Relaxed structures: Ga3Al5PAs7

A uniaxial stress strained Ga3Al5PAs7 along [001]. Positive strain is tensile. Indices refer to the conventional cell of the ordered crystal (Pm). The atoms and the rest of the lattice relaxed, so that the only stress is the imposed one.

Ga3Al5PAs7 (Pm), relaxed in HSE06 (VASP):
{"group": "Pm", "cell": {"a": 6.915, "b": 3.997, "c": 13.248, "beta": 100.07}, "sites": [["Al", "1a", 0.5004, 0, 0.5003], ["Al", "1b", 0.0002, 0.5, 0.5017], ["Al", "1b", 0.2502, 0.5, 0.2492], ["Al", "1b", 0.4991, 0.5, 0.9948], ["Al", "1b", 0.7442, 0.5, 0.7522], ["As", "1a", 0.1891, 0, 0.5642], ["As", "1a", 0.4365, 0, 0.3125], ["As", "1a", 0.685, 0, 0.0603], ["As", "1a", 0.9371, 0, 0.8124], ["As", "1b", 0.1896, 0.5, 0.0615], ["As", "1b", 0.6868, 0.5, 0.564], ["As", "1b", 0.938, 0.5, 0.3129], ["Ga", "1a", 0.2571, 0, 0.753], ["Ga", "1a", 0.749, 0, 0.249], ["Ga", "1a", 0, 0, 0.9999], ["P", "1b", 0.4377, 0.5, 0.8123]]}

Ga3Al5PAs7 (Pm), -1.6% uniaxial strain along [001], relaxed in HSE06 (VASP):
{"group": "Pm", "cell": {"a": 6.941, "b": 4.004, "c": 13.035, "beta": 99.73}, "sites": [["Al", "1a", 0.501, 0, 0.5009], ["Al", "1b", 0.0007, 0.5, 0.5024], ["Al", "1b", 0.2505, 0.5, 0.2499], ["Al", "1b", 0.4994, 0.5, 0.9955], ["Al", "1b", 0.7447, 0.5, 0.7529], ["As", "1a", 0.1887, 0, 0.5634], ["As", "1a", 0.4361, 0, 0.3119], ["As", "1a", 0.6847, 0, 0.0596], ["As", "1a", 0.9368, 0, 0.8116], ["As", "1b", 0.1889, 0.5, 0.0608], ["As", "1b", 0.6864, 0.5, 0.5633], ["As", "1b", 0.9374, 0.5, 0.3123], ["Ga", "1a", 0.0004, 0, 0.0005], ["Ga", "1a", 0.2577, 0, 0.7536], ["Ga", "1a", 0.7493, 0, 0.2496], ["P", "1b", 0.4373, 0.5, 0.8118]]}

Ga3Al5PAs7 (Pm), -1.6% uniaxial strain along [001], relaxed in PBEsol (VASP):
{"group": "Pm", "cell": {"a": 6.939, "b": 4.005, "c": 13.032, "beta": 99.75}, "sites": [["Al", "1a", 0.5011, 0, 0.5009], ["Al", "1b", 0.0006, 0.5, 0.5026], ["Al", "1b", 0.2503, 0.5, 0.2498], ["Al", "1b", 0.4994, 0.5, 0.9954], ["Al", "1b", 0.7445, 0.5, 0.7533], ["As", "1a", 0.1889, 0, 0.5638], ["As", "1a", 0.4365, 0, 0.3115], ["As", "1a", 0.6854, 0, 0.0596], ["As", "1a", 0.9376, 0, 0.8118], ["As", "1b", 0.1884, 0.5, 0.0605], ["As", "1b", 0.6864, 0.5, 0.5635], ["As", "1b", 0.9366, 0.5, 0.3121], ["Ga", "1a", 0.0006, 0, 0.0005], ["Ga", "1a", 0.258, 0, 0.7538], ["Ga", "1a", 0.7493, 0, 0.2494], ["P", "1b", 0.4364, 0.5, 0.8115]]}

Ga3Al5PAs7 (Pm), -1.6% uniaxial strain along [001], relaxed in r2SCAN (VASP):
{"group": "Pm", "cell": {"a": 6.938, "b": 4.003, "c": 13.032, "beta": 99.74}, "sites": [["Al", "1a", 0.5009, 0, 0.5009], ["Al", "1b", 0.0004, 0.5, 0.5025], ["Al", "1b", 0.2506, 0.5, 0.2498], ["Al", "1b", 0.4995, 0.5, 0.9956], ["Al", "1b", 0.7447, 0.5, 0.7529], ["As", "1a", 0.1886, 0, 0.5635], ["As", "1a", 0.4361, 0, 0.3118], ["As", "1a", 0.6849, 0, 0.0596], ["As", "1a", 0.9368, 0, 0.8117], ["As", "1b", 0.1889, 0.5, 0.0608], ["As", "1b", 0.6863, 0.5, 0.5633], ["As", "1b", 0.9375, 0.5, 0.3123], ["Ga", "1a", 0.0005, 0, 0.0005], ["Ga", "1a", 0.2576, 0, 0.7536], ["Ga", "1a", 0.7495, 0, 0.2495], ["P", "1b", 0.4373, 0.5, 0.8118]]}

Ga3Al5PAs7 (Pm), -0.8% uniaxial strain along [001], relaxed in HSE06 (VASP):
{"group": "Pm", "cell": {"a": 6.929, "b": 4.001, "c": 13.141, "beta": 99.9}, "sites": [["Al", "1a", 0.5007, 0, 0.5006], ["Al", "1b", 0.0004, 0.5, 0.502], ["Al", "1b", 0.2504, 0.5, 0.2495], ["Al", "1b", 0.4993, 0.5, 0.9952], ["Al", "1b", 0.7444, 0.5, 0.7525], ["As", "1a", 0.1889, 0, 0.5638], ["As", "1a", 0.4363, 0, 0.3122], ["As", "1a", 0.6849, 0, 0.0599], ["As", "1a", 0.9369, 0, 0.812], ["As", "1b", 0.1893, 0.5, 0.0611], ["As", "1b", 0.6866, 0.5, 0.5636], ["As", "1b", 0.9377, 0.5, 0.3126], ["Ga", "1a", 0.0002, 0, 0.0002], ["Ga", "1a", 0.2573, 0, 0.7533], ["Ga", "1a", 0.7492, 0, 0.2493], ["P", "1b", 0.4375, 0.5, 0.812]]}

Ga3Al5PAs7 (Pm), -0.8% uniaxial strain along [001], relaxed in PBEsol (VASP):
{"group": "Pm", "cell": {"a": 6.925, "b": 4.001, "c": 13.137, "beta": 99.92}, "sites": [["Al", "1a", 0.5008, 0, 0.5005], ["Al", "1b", 0.0004, 0.5, 0.5022], ["Al", "1b", 0.2502, 0.5, 0.2493], ["Al", "1b", 0.4993, 0.5, 0.9949], ["Al", "1b", 0.7443, 0.5, 0.7529], ["As", "1a", 0.1891, 0, 0.5643], ["As", "1a", 0.4367, 0, 0.3119], ["As", "1a", 0.6854, 0, 0.06], ["As", "1a", 0.9377, 0, 0.8123], ["As", "1b", 0.1887, 0.5, 0.0608], ["As", "1b", 0.6867, 0.5, 0.5639], ["As", "1b", 0.937, 0.5, 0.3124], ["Ga", "1a", 0.0003, 0, 0.0002], ["Ga", "1a", 0.2577, 0, 0.7536], ["Ga", "1a", 0.7491, 0, 0.2491], ["P", "1b", 0.4366, 0.5, 0.8118]]}

Ga3Al5PAs7 (Pm), -0.8% uniaxial strain along [001], relaxed in r2SCAN (VASP):
{"group": "Pm", "cell": {"a": 6.924, "b": 4.0, "c": 13.138, "beta": 99.91}, "sites": [["Al", "1a", 0.5007, 0, 0.5006], ["Al", "1b", 0.0001, 0.5, 0.5021], ["Al", "1b", 0.2505, 0.5, 0.2494], ["Al", "1b", 0.4993, 0.5, 0.9952], ["Al", "1b", 0.7444, 0.5, 0.7526], ["As", "1a", 0.1887, 0, 0.5638], ["As", "1a", 0.4365, 0, 0.3121], ["As", "1a", 0.685, 0, 0.0598], ["As", "1a", 0.9369, 0, 0.8121], ["As", "1b", 0.1893, 0.5, 0.0612], ["As", "1b", 0.6865, 0.5, 0.5637], ["As", "1b", 0.9378, 0.5, 0.3126], ["Ga", "1a", 0.0004, 0, 0.0003], ["Ga", "1a", 0.2571, 0, 0.7533], ["Ga", "1a", 0.7493, 0, 0.2491], ["P", "1b", 0.4374, 0.5, 0.8121]]}

Ga3Al5PAs7 (Pm), +0.8% uniaxial strain along [001], relaxed in HSE06 (VASP):
{"group": "Pm", "cell": {"a": 6.903, "b": 3.994, "c": 13.353, "beta": 100.25}, "sites": [["Al", "1a", 0.5001, 0, 0.5], ["Al", "1b", 0.2501, 0.5, 0.2489], ["Al", "1b", 0.4989, 0.5, 0.9945], ["Al", "1b", 0.744, 0.5, 0.7518], ["Al", "1b", 0, 0.5, 0.5014], ["As", "1a", 0.1893, 0, 0.5645], ["As", "1a", 0.4368, 0, 0.3128], ["As", "1a", 0.6851, 0, 0.0605], ["As", "1a", 0.9371, 0, 0.8127], ["As", "1b", 0.1899, 0.5, 0.0617], ["As", "1b", 0.687, 0.5, 0.5643], ["As", "1b", 0.9383, 0.5, 0.3131], ["Ga", "1a", 0.2568, 0, 0.7528], ["Ga", "1a", 0.7488, 0, 0.2487], ["Ga", "1a", 0.9998, 0, 0.9997], ["P", "1b", 0.4379, 0.5, 0.8126]]}

Ga3Al5PAs7 (Pm), +0.8% uniaxial strain along [001], relaxed in PBEsol (VASP):
{"group": "Pm", "cell": {"a": 6.898, "b": 3.993, "c": 13.349, "beta": 100.29}, "sites": [["Al", "1a", 0.5001, 0, 0.4999], ["Al", "1b", 0.2499, 0.5, 0.2485], ["Al", "1b", 0.4989, 0.5, 0.9942], ["Al", "1b", 0.7437, 0.5, 0.7522], ["Al", "1b", 0.9999, 0.5, 0.5015], ["As", "1a", 0.1894, 0, 0.5651], ["As", "1a", 0.4373, 0, 0.3125], ["As", "1a", 0.6857, 0, 0.0606], ["As", "1a", 0.9378, 0, 0.8131], ["As", "1b", 0.1895, 0.5, 0.0614], ["As", "1b", 0.6871, 0.5, 0.5645], ["As", "1b", 0.9379, 0.5, 0.313], ["Ga", "1a", 0.257, 0, 0.7531], ["Ga", "1a", 0.7489, 0, 0.2484], ["Ga", "1a", 0.9999, 0, 0.9997], ["P", "1b", 0.437, 0.5, 0.8123]]}

Ga3Al5PAs7 (Pm), +0.8% uniaxial strain along [001], relaxed in r2SCAN (VASP):
{"group": "Pm", "cell": {"a": 6.899, "b": 3.993, "c": 13.35, "beta": 100.27}, "sites": [["Al", "1a", 0.5001, 0, 0.5], ["Al", "1b", 0.2503, 0.5, 0.2487], ["Al", "1b", 0.4991, 0.5, 0.9944], ["Al", "1b", 0.7438, 0.5, 0.7519], ["Al", "1b", 0.9997, 0.5, 0.5014], ["As", "1a", 0.189, 0, 0.5645], ["As", "1a", 0.437, 0, 0.3127], ["As", "1a", 0.6854, 0, 0.0604], ["As", "1a", 0.9369, 0, 0.8129], ["As", "1b", 0.1903, 0.5, 0.0618], ["As", "1b", 0.6869, 0.5, 0.5643], ["As", "1b", 0.9386, 0.5, 0.3131], ["Ga", "1a", 0.0002, 0, 0.9998], ["Ga", "1a", 0.2562, 0, 0.7529], ["Ga", "1a", 0.749, 0, 0.2485], ["P", "1b", 0.4377, 0.5, 0.8126]]}

Ga3Al5PAs7 (Pm), +1.6% uniaxial strain along [001], relaxed in HSE06 (VASP):
{"group": "Pm", "cell": {"a": 6.893, "b": 3.991, "c": 13.459, "beta": 100.43}, "sites": [["Al", "1a", 0.4999, 0, 0.4997], ["Al", "1b", 0.25, 0.5, 0.2485], ["Al", "1b", 0.4987, 0.5, 0.9942], ["Al", "1b", 0.7437, 0.5, 0.7515], ["Al", "1b", 0.9997, 0.5, 0.5011], ["As", "1a", 0.1895, 0, 0.5648], ["As", "1a", 0.4371, 0, 0.3131], ["As", "1a", 0.6853, 0, 0.0607], ["As", "1a", 0.9372, 0, 0.8131], ["As", "1b", 0.1903, 0.5, 0.062], ["As", "1b", 0.6872, 0.5, 0.5646], ["As", "1b", 0.9387, 0.5, 0.3134], ["Ga", "1a", 0.2564, 0, 0.7526], ["Ga", "1a", 0.7487, 0, 0.2484], ["Ga", "1a", 0.9996, 0, 0.9994], ["P", "1b", 0.4381, 0.5, 0.8128]]}

Ga3Al5PAs7 (Pm), +1.6% uniaxial strain along [001], relaxed in PBEsol (VASP):
{"group": "Pm", "cell": {"a": 6.885, "b": 3.99, "c": 13.455, "beta": 100.48}, "sites": [["Al", "1a", 0.4998, 0, 0.4996], ["Al", "1b", 0.2498, 0.5, 0.2482], ["Al", "1b", 0.4987, 0.5, 0.9938], ["Al", "1b", 0.7434, 0.5, 0.7518], ["Al", "1b", 0.9996, 0.5, 0.5012], ["As", "1a", 0.1896, 0, 0.5654], ["As", "1a", 0.4376, 0, 0.3128], ["As", "1a", 0.6859, 0, 0.0609], ["As", "1a", 0.9378, 0, 0.8134], ["As", "1b", 0.1899, 0.5, 0.0617], ["As", "1b", 0.6873, 0.5, 0.5648], ["As", "1b", 0.9383, 0.5, 0.3133], ["Ga", "1a", 0.2566, 0, 0.7529], ["Ga", "1a", 0.7487, 0, 0.2481], ["Ga", "1a", 0.9996, 0, 0.9994], ["P", "1b", 0.4372, 0.5, 0.8126]]}

Ga3Al5PAs7 (Pm), +1.6% uniaxial strain along [001], relaxed in r2SCAN (VASP):
{"group": "Pm", "cell": {"a": 6.888, "b": 3.99, "c": 13.456, "beta": 100.46}, "sites": [["Al", "1a", 0.4998, 0, 0.4997], ["Al", "1b", 0.2502, 0.5, 0.2484], ["Al", "1b", 0.4989, 0.5, 0.9941], ["Al", "1b", 0.7435, 0.5, 0.7516], ["Al", "1b", 0.9995, 0.5, 0.5012], ["As", "1a", 0.1892, 0, 0.5648], ["As", "1a", 0.4373, 0, 0.313], ["As", "1a", 0.6855, 0, 0.0607], ["As", "1a", 0.9369, 0, 0.8133], ["As", "1b", 0.1907, 0.5, 0.062], ["As", "1b", 0.6871, 0.5, 0.5646], ["As", "1b", 0.9389, 0.5, 0.3133], ["Ga", "1a", 0, 0, 0.9996], ["Ga", "1a", 0.2558, 0, 0.7527], ["Ga", "1a", 0.7489, 0, 0.2483], ["P", "1b", 0.4378, 0.5, 0.8128]]}

Ga3Al5PAs7 (Pm), +1.6% uniaxial strain along [001], other dimensions held, relaxed in HSE06 (VASP):
{"group": "Pm", "cell": {"a": 6.919, "b": 3.997, "c": 13.459, "beta": 100.22}, "sites": [["Al", "1a", 0.5, 0, 0.4998], ["Al", "1b", 0.25, 0.5, 0.2486], ["Al", "1b", 0.4987, 0.5, 0.9943], ["Al", "1b", 0.7438, 0.5, 0.7516], ["Al", "1b", 0.9998, 0.5, 0.5012], ["As", "1a", 0.1895, 0, 0.5647], ["As", "1a", 0.437, 0, 0.313], ["As", "1a", 0.6853, 0, 0.0607], ["As", "1a", 0.9372, 0, 0.813], ["As", "1b", 0.1901, 0.5, 0.0619], ["As", "1b", 0.6872, 0.5, 0.5645], ["As", "1b", 0.9385, 0.5, 0.3133], ["Ga", "1a", 0.2566, 0, 0.7527], ["Ga", "1a", 0.7487, 0, 0.2485], ["Ga", "1a", 0.9996, 0, 0.9995], ["P", "1b", 0.4381, 0.5, 0.8128]]}

Ga3Al5PAs7 (Pm), +1.6% uniaxial strain along [001], other dimensions held, relaxed in PBEsol (VASP):
{"group": "Pm", "cell": {"a": 6.914, "b": 3.997, "c": 13.455, "beta": 100.26}, "sites": [["Al", "1a", 0.4999, 0, 0.4997], ["Al", "1b", 0.2498, 0.5, 0.2483], ["Al", "1b", 0.4987, 0.5, 0.994], ["Al", "1b", 0.7436, 0.5, 0.7519], ["Al", "1b", 0.9998, 0.5, 0.5013], ["As", "1a", 0.1896, 0, 0.5653], ["As", "1a", 0.4374, 0, 0.3128], ["As", "1a", 0.6858, 0, 0.0608], ["As", "1a", 0.9378, 0, 0.8134], ["As", "1b", 0.1897, 0.5, 0.0616], ["As", "1b", 0.6872, 0.5, 0.5647], ["As", "1b", 0.9381, 0.5, 0.3132], ["Ga", "1a", 0.2568, 0, 0.7529], ["Ga", "1a", 0.7487, 0, 0.2482], ["Ga", "1a", 0.9996, 0, 0.9995], ["P", "1b", 0.4373, 0.5, 0.8125]]}

Ga3Al5PAs7 (Pm), +1.6% uniaxial strain along [001], other dimensions held, relaxed in r2SCAN (VASP):
{"group": "Pm", "cell": {"a": 6.915, "b": 3.996, "c": 13.456, "beta": 100.25}, "sites": [["Al", "1a", 0.4999, 0, 0.4998], ["Al", "1b", 0.2502, 0.5, 0.2485], ["Al", "1b", 0.499, 0.5, 0.9942], ["Al", "1b", 0.7436, 0.5, 0.7517], ["Al", "1b", 0.9995, 0.5, 0.5012], ["As", "1a", 0.1892, 0, 0.5647], ["As", "1a", 0.4372, 0, 0.3129], ["As", "1a", 0.6855, 0, 0.0606], ["As", "1a", 0.9368, 0, 0.8132], ["As", "1b", 0.1905, 0.5, 0.0619], ["As", "1b", 0.687, 0.5, 0.5645], ["As", "1b", 0.9388, 0.5, 0.3133], ["Ga", "1a", 0.0001, 0, 0.9997], ["Ga", "1a", 0.2558, 0, 0.7527], ["Ga", "1a", 0.7489, 0, 0.2483], ["P", "1b", 0.4378, 0.5, 0.8127]]}
